Relaxed structures: Cu2ZnGeTe4

In Cu2ZnGeTe4, one Ge atom in 5 was replaced by Al, Ga or In. All runs used one cell of 40 atoms, in which the atoms and the lattice relaxed.

Cu2ZnGeTe4 (I-4), relaxed in r2SCAN+D3(BJ)-ATM (our DFT code):
{"group": "I-4", "cell": {"a": 5.995, "c": 11.928}, "sites": [["Cu", "2a", 0, 0, 0], ["Cu", "2c", 0, 0.5, 0.25], ["Ge", "2d", 0, 0.5, 0.75], ["Te", "8g", 0.2391, 0.7508, 0.1237], ["Zn", "2b", 0, 0, 0.5]]}

Cu2ZnGeTe4 (I-4), relaxed in optB88-vdW (CP2K):
{"group": "I-4", "cell": {"a": 6.159, "c": 12.262}, "sites": [["Cu", "2a", 0, 0, 0], ["Cu", "2c", 0, 0.5, 0.25], ["Ge", "2d", 0, 0.5, 0.75], ["Te", "8g", 0.2374, 0.7482, 0.123], ["Zn", "2b", 0, 0, 0.5]]}

Al substituting for Ge in Cu2ZnGeTe4 (I-4), 1 in 5, relaxed in r2SCAN (our DFT code):
{"group": "I-4", "cell": {"a": 13.454, "c": 11.984}, "sites": [["Al", "2d", 0, 0.5, 0.75], ["Cu", "2b", 0, 0, 0.5], ["Cu", "2c", 0, 0.5, 0.25], ["Cu", "8g", 0.0994, 0.2, 0.7499], ["Cu", "8g", 0.1008, 0.6998, 0.0005], ["Ge", "8g", 0.1009, 0.2005, 0.2501], ["Te", "8g", 0.0455, 0.3519, 0.1232], ["Te", "8g", 0.0486, 0.8449, 0.8767], ["Te", "8g", 0.0515, 0.8549, 0.3751], ["Te", "8g", 0.0542, 0.3488, 0.6245], ["Te", "8g", 0.2458, 0.7532, 0.1239], ["Zn", "2a", 0, 0, 0], ["Zn", "8g", 0.0977, 0.7005, 0.5007]]}

Al substituting for Ge in Cu2ZnGeTe4 (I-4), 1 in 5, relaxed in PBEsol (our DFT code):
{"group": "I-4", "cell": {"a": 13.347, "c": 11.893}, "sites": [["Al", "2d", 0, 0.5, 0.75], ["Cu", "2b", 0, 0, 0.5], ["Cu", "2c", 0, 0.5, 0.25], ["Cu", "8g", 0.0993, 0.1999, 0.75], ["Cu", "8g", 0.1009, 0.6996, 0.0006], ["Ge", "8g", 0.101, 0.2006, 0.2501], ["Te", "8g", 0.0448, 0.3531, 0.1226], ["Te", "8g", 0.0476, 0.8441, 0.8773], ["Te", "8g", 0.0525, 0.8557, 0.3756], ["Te", "8g", 0.0549, 0.3478, 0.6241], ["Te", "8g", 0.245, 0.7544, 0.1232], ["Zn", "2a", 0, 0, 0], ["Zn", "8g", 0.0979, 0.7007, 0.5005]]}

Al substituting for Ge in Cu2ZnGeTe4 (I-4), 1 in 5, relaxed in r2SCAN+D3(BJ)-ATM (our DFT code):
{"group": "I-4", "cell": {"a": 13.388, "c": 11.927}, "sites": [["Al", "2d", 0, 0.5, 0.75], ["Cu", "2b", 0, 0, 0.5], ["Cu", "2c", 0, 0.5, 0.25], ["Cu", "8g", 0.0993, 0.2, 0.75], ["Cu", "8g", 0.1008, 0.6998, 0.0007], ["Ge", "8g", 0.1009, 0.2005, 0.2501], ["Te", "8g", 0.0455, 0.3521, 0.1232], ["Te", "8g", 0.0484, 0.8449, 0.8768], ["Te", "8g", 0.0516, 0.855, 0.3751], ["Te", "8g", 0.0542, 0.3487, 0.6244], ["Te", "8g", 0.2458, 0.7533, 0.1238], ["Zn", "2a", 0, 0, 0], ["Zn", "8g", 0.0977, 0.7006, 0.5006]]}

Al substituting for Ge in Cu2ZnGeTe4 (I-4), 1 in 5, relaxed in optB88-vdW (CP2K):
{"group": "I-4", "cell": {"a": 13.739, "c": 12.226}, "sites": [["Al", "2d", 0, 0.5, 0.75], ["Cu", "2b", 0, 0, 0.5], ["Cu", "2c", 0, 0.5, 0.25], ["Cu", "8g", 0.0996, 0.2007, 0.7496], ["Cu", "8g", 0.1006, 0.6989, 0.9988], ["Ge", "8g", 0.1004, 0.2005, 0.2506], ["Te", "8g", 0.0454, 0.3521, 0.1228], ["Te", "8g", 0.0481, 0.8453, 0.8767], ["Te", "8g", 0.0523, 0.3502, 0.6255], ["Te", "8g", 0.0525, 0.8546, 0.3761], ["Te", "8g", 0.2451, 0.7531, 0.1231], ["Zn", "2a", 0, 0, 0], ["Zn", "8g", 0.0991, 0.7002, 0.5008]]}

Ga substituting for Ge in Cu2ZnGeTe4 (I-4), 1 in 5, relaxed in r2SCAN (our DFT code):
{"group": "I-4", "cell": {"a": 13.451, "c": 11.984}, "sites": [["Cu", "2b", 0, 0, 0.5], ["Cu", "2c", 0, 0.5, 0.25], ["Cu", "8g", 0.0993, 0.2003, 0.7496], ["Cu", "8g", 0.1009, 0.6997, 0.0005], ["Ga", "2d", 0, 0.5, 0.75], ["Ge", "8g", 0.1008, 0.2005, 0.2501], ["Te", "8g", 0.0455, 0.3519, 0.1232], ["Te", "8g", 0.0485, 0.8449, 0.8766], ["Te", "8g", 0.0515, 0.8549, 0.3752], ["Te", "8g", 0.0545, 0.3486, 0.6241], ["Te", "8g", 0.2459, 0.7532, 0.1239], ["Zn", "2a", 0, 0, 0], ["Zn", "8g", 0.0976, 0.7003, 0.5008]]}

Ga substituting for Ge in Cu2ZnGeTe4 (I-4), 1 in 5, relaxed in PBEsol (our DFT code):
{"group": "I-4", "cell": {"a": 13.343, "c": 11.892}, "sites": [["Cu", "2b", 0, 0, 0.5], ["Cu", "2c", 0, 0.5, 0.25], ["Cu", "8g", 0.0992, 0.2002, 0.7496], ["Cu", "8g", 0.101, 0.6996, 0.0006], ["Ga", "2d", 0, 0.5, 0.75], ["Ge", "8g", 0.1009, 0.2006, 0.2501], ["Te", "8g", 0.0447, 0.353, 0.1226], ["Te", "8g", 0.0475, 0.8441, 0.8772], ["Te", "8g", 0.0526, 0.8557, 0.3757], ["Te", "8g", 0.0552, 0.3478, 0.6238], ["Te", "8g", 0.2451, 0.7544, 0.1233], ["Zn", "2a", 0, 0, 0], ["Zn", "8g", 0.0977, 0.7004, 0.5007]]}

Ga substituting for Ge in Cu2ZnGeTe4 (I-4), 1 in 5, relaxed in r2SCAN+D3(BJ)-ATM (our DFT code):
{"group": "I-4", "cell": {"a": 13.385, "c": 11.926}, "sites": [["Cu", "2b", 0, 0, 0.5], ["Cu", "2c", 0, 0.5, 0.25], ["Cu", "8g", 0.0992, 0.2003, 0.7496], ["Cu", "8g", 0.1009, 0.6997, 0.0006], ["Ga", "2d", 0, 0.5, 0.75], ["Ge", "8g", 0.1009, 0.2005, 0.2501], ["Te", "8g", 0.0455, 0.352, 0.1231], ["Te", "8g", 0.0484, 0.8449, 0.8767], ["Te", "8g", 0.0516, 0.8549, 0.3753], ["Te", "8g", 0.0545, 0.3486, 0.6241], ["Te", "8g", 0.2459, 0.7534, 0.1238], ["Zn", "2a", 0, 0, 0], ["Zn", "8g", 0.0976, 0.7004, 0.5008]]}

Ga substituting for Ge in Cu2ZnGeTe4 (I-4), 1 in 5, relaxed in optB88-vdW (CP2K):
{"group": "I-4", "cell": {"a": 13.747, "c": 12.239}, "sites": [["Cu", "2b", 0, 0, 0.5], ["Cu", "2c", 0, 0.5, 0.25], ["Cu", "8g", 0.0994, 0.2008, 0.749], ["Cu", "8g", 0.1009, 0.6992, 0.9993], ["Ga", "2d", 0, 0.5, 0.75], ["Ge", "8g", 0.1005, 0.2004, 0.2506], ["Te", "8g", 0.0451, 0.3522, 0.1229], ["Te", "8g", 0.0478, 0.8451, 0.8767], ["Te", "8g", 0.0526, 0.8547, 0.3762], ["Te", "8g", 0.0532, 0.3487, 0.6239], ["Te", "8g", 0.2454, 0.7538, 0.1232], ["Zn", "2a", 0, 0, 0], ["Zn", "8g", 0.0992, 0.6998, 0.5002]]}

In substituting for Ge in Cu2ZnGeTe4 (I-4), 1 in 5, relaxed in r2SCAN (our DFT code):
{"group": "I-4", "cell": {"a": 13.492, "c": 12.039}, "sites": [["Cu", "2b", 0, 0, 0.5], ["Cu", "2c", 0, 0.5, 0.25], ["Cu", "8g", 0.0977, 0.1983, 0.7499], ["Cu", "8g", 0.1018, 0.7017, 0.0045], ["Ge", "8g", 0.1022, 0.2005, 0.2497], ["In", "2d", 0, 0.5, 0.75], ["Te", "8g", 0.0457, 0.3517, 0.1238], ["Te", "8g", 0.0492, 0.8446, 0.8778], ["Te", "8g", 0.0499, 0.856, 0.3733], ["Te", "8g", 0.0572, 0.3409, 0.6164], ["Te", "8g", 0.2445, 0.2473, 0.8744], ["Zn", "2a", 0, 0, 0], ["Zn", "8g", 0.0983, 0.702, 0.4976]]}

In substituting for Ge in Cu2ZnGeTe4 (I-4), 1 in 5, relaxed in PBEsol (our DFT code):
{"group": "I-4", "cell": {"a": 13.382, "c": 11.944}, "sites": [["Cu", "2b", 0, 0, 0.5], ["Cu", "2c", 0, 0.5, 0.25], ["Cu", "8g", 0.0975, 0.1982, 0.7501], ["Cu", "8g", 0.1019, 0.7016, 0.0045], ["Ge", "8g", 0.1023, 0.2006, 0.2497], ["In", "2d", 0, 0.5, 0.75], ["Te", "8g", 0.0449, 0.3528, 0.1233], ["Te", "8g", 0.0483, 0.8438, 0.8784], ["Te", "8g", 0.051, 0.8567, 0.3738], ["Te", "8g", 0.0578, 0.3402, 0.6162], ["Te", "8g", 0.2433, 0.2465, 0.875], ["Zn", "2a", 0, 0, 0], ["Zn", "8g", 0.0985, 0.702, 0.4975]]}

In substituting for Ge in Cu2ZnGeTe4 (I-4), 1 in 5, relaxed in r2SCAN+D3(BJ)-ATM (our DFT code):
{"group": "I-4", "cell": {"a": 13.426, "c": 11.981}, "sites": [["Cu", "2b", 0, 0, 0.5], ["Cu", "2c", 0, 0.5, 0.25], ["Cu", "8g", 0.0975, 0.1983, 0.75], ["Cu", "8g", 0.1018, 0.7017, 0.0046], ["Ge", "8g", 0.1023, 0.2005, 0.2497], ["In", "2d", 0, 0.5, 0.75], ["Te", "8g", 0.0457, 0.3519, 0.1238], ["Te", "8g", 0.0491, 0.8445, 0.8779], ["Te", "8g", 0.05, 0.8561, 0.3733], ["Te", "8g", 0.0572, 0.3408, 0.6163], ["Te", "8g", 0.2443, 0.2473, 0.8745], ["Zn", "2a", 0, 0, 0], ["Zn", "8g", 0.0984, 0.7021, 0.4975]]}

In substituting for Ge in Cu2ZnGeTe4 (I-4), 1 in 5, relaxed in optB88-vdW (CP2K):
{"group": "I-4", "cell": {"a": 13.792, "c": 12.29}, "sites": [["Cu", "2b", 0, 0, 0.5], ["Cu", "2c", 0, 0.5, 0.25], ["Cu", "8g", 0.0976, 0.1988, 0.7502], ["Cu", "8g", 0.1013, 0.701, 0.0042], ["Ge", "8g", 0.1021, 0.2006, 0.2497], ["In", "2d", 0, 0.5, 0.75], ["Te", "8g", 0.046, 0.3528, 0.1233], ["Te", "8g", 0.0485, 0.8446, 0.8784], ["Te", "8g", 0.0511, 0.8559, 0.374], ["Te", "8g", 0.0567, 0.3411, 0.6169], ["Te", "8g", 0.2439, 0.2473, 0.8755], ["Zn", "2a", 0, 0, 0], ["Zn", "8g", 0.0984, 0.702, 0.4977]]}
